Relaxed structures: AuAg7

One point defect at a time was put into AuAg7: Au vacancy; O interstitial. The perfect cell has 32 atoms. Its lattice was held, and the atoms relaxed.

A neutral Au vacancy in AuAg7 (Fm-3m), 32-atom cell, relaxed in r2SCAN:
{"group": "Pm-3m", "cell": {"a": 8.212}, "sites": [["Ag", "1a", 0, 0, 0], ["Ag", "3c", 0, 0.5, 0.5], ["Ag", "12i", 0, 0.2508, 0.2508], ["Ag", "12j", 0.2536, 0.2536, 0.5], ["Au", "3d", 0, 0, 0.5]]}

A neutral Au vacancy in AuAg7 (Fm-3m), 32-atom cell, relaxed in PBEsol:
{"group": "Pm-3m", "cell": {"a": 8.112}, "sites": [["Ag", "1a", 0, 0, 0], ["Ag", "3c", 0, 0.5, 0.5], ["Ag", "12i", 0, 0.2508, 0.2508], ["Ag", "12j", 0.2534, 0.2534, 0.5], ["Au", "3d", 0, 0, 0.5]]}

A neutral O interstitial in AuAg7 (Fm-3m), 32-atom cell, relaxed in r2SCAN:
{"group": "P4mm", "cell": {"a": 8.212, "c": 8.212}, "sites": [["Ag", "1a", 0, 0, 0.0004], ["Ag", "1b", 0.5, 0.5, 0.0293], ["Ag", "2c", 0, 0.5, 0.4958], ["Ag", "4d", 0.2496, 0.2496, 0.9997], ["Ag", "4d", 0.2504, 0.2504, 0.4993], ["Ag", "4e", 0, 0.2453, 0.7493], ["Ag", "4e", 0, 0.2479, 0.2496], ["Ag", "4f", 0.2274, 0.5, 0.7481], ["Ag", "4f", 0.2434, 0.5, 0.2504], ["Au", "1a", 0, 0, 0.4979], ["Au", "1b", 0.5, 0.5, 0.4741], ["Au", "2c", 0, 0.5, 0.0049], ["O", "1b", 0.5, 0.5, 0.7615]]}

A neutral O interstitial in AuAg7 (Fm-3m), 32-atom cell, relaxed in PBEsol:
{"group": "P4mm", "cell": {"a": 8.112, "c": 8.112}, "sites": [["Ag", "1a", 0, 0, 0.0008], ["Ag", "1b", 0.5, 0.5, 0.0287], ["Ag", "2c", 0, 0.5, 0.4953], ["Ag", "4d", 0.2499, 0.2499, 0.9994], ["Ag", "4d", 0.2503, 0.2503, 0.4996], ["Ag", "4e", 0, 0.2451, 0.7495], ["Ag", "4e", 0, 0.248, 0.2495], ["Ag", "4f", 0.2274, 0.5, 0.7481], ["Ag", "4f", 0.2436, 0.5, 0.2504], ["Au", "1a", 0, 0, 0.498], ["Au", "1b", 0.5, 0.5, 0.4756], ["Au", "2c", 0, 0.5, 0.005], ["O", "1b", 0.5, 0.5, 0.7605]]}
